RbKTa2O6 (Amm2)

This crystal was modelled from RbKNb2O6 (Amm2; itself made from KNbO3 by substitution) by replacing Nb by Ta.

Structure relaxed by PBEsol in the program VASP. Also run on that structure: the hybrid HSE06@PBE (GPAW) and r2SCAN (VASP). Relaxed separately: the machine-learned potential MACE-MPA-0.

Computing times, on virtual CPUs of a shared server
Method | k-points | One run
PBEsol (VASP) | 8×6×6 | not given
r2SCAN (VASP) | 8×6×6 | not given
HSE06@PBE (GPAW) | 4×3×3 | 3.4 min on 4 CPUs
MACE-MPA-0 | n/a | under 1 s on 1 CPU
One run is the wall time to compute the 10-atom cell from scratch, at fixed geometry with those k-points, plus any analysis of its bands, orbitals and charges, which differs between methods.

The relaxed crystal lies within 0.1 Å of the higher symmetry P4/mmm. In a test of crystals so near a higher symmetry, about one in twenty had stopped over 1 meV per atom short of its minimum.

The crystal is orthorhombic (Amm2). Its primitive cell in fractional coordinates:
a, b, c = 4.008, 5.67, 5.67 Å; α, β, γ = 89.99°, 90°, 90°
O 0.5 0.0073 0.5074
O 0 0.7593 0.7593
O 0 0.2556 0.7594
O 0.5 0.5074 0.0073
O 0 0.2554 0.2554
O 0 0.7594 0.2556
K 0.5 0.0057 0.0057
Rb 0.5 0.506 0.506
Ta 0 0.5045 0.0046
Ta 0 0.0046 0.5045

Ta has 6 O at 1.98 to 2.03 Å.

At 0 K, MACE-MPA-0 finds it unstable, with imaginary vibration at the zone centre (down to 39i cm⁻¹).

Property | Method and value
Band gap (eV) | PBEsol gives 2.04, HSE06@PBE gives 3.90, r2SCAN gives 2.54
Formation energy (eV/atom) | PBEsol gives −2.723, MACE-MPA-0 gives −2.766
Volume per atom (Å³) | PBEsol gives 12.89, MACE-MPA-0 gives 13.40
Harmonic-mean electron mass (m_e) | PBEsol gives 0.387

In PBEsol the gap is nearly direct; the valence edge is mainly O p; the conduction edge is mainly Ta d.